Relaxed structures: WTiO4

In WTiO4, every Ti atom was replaced by Mo or Hf. Each began in the structure of WTiO4, and the atoms and the lattice relaxed within its symmetry.

WMoO4 (Cmmm), relaxed in PBEsol (VASP):
{"group": "Cmmm", "cell": {"a": 6.968, "b": 6.992, "c": 2.69}, "sites": [["Mo", "2d", 0, 0, 0.5], ["O", "4g", 0.2202, 0, 0], ["O", "4j", 0, 0.2826, 0.5], ["W", "2b", 0, 0.5, 0]]}

WHfO4 (Cmmm), held on the lattice of WTiO4, relaxed in PBEsol (VASP):
{"group": "Cmmm", "cell": {"a": 6.631, "b": 6.859, "c": 2.84}, "sites": [["Hf", "2d", 0, 0, 0.5], ["O", "4g", 0.2116, 0, 0], ["O", "4j", 0, 0.2936, 0.5], ["W", "2b", 0, 0.5, 0]]}
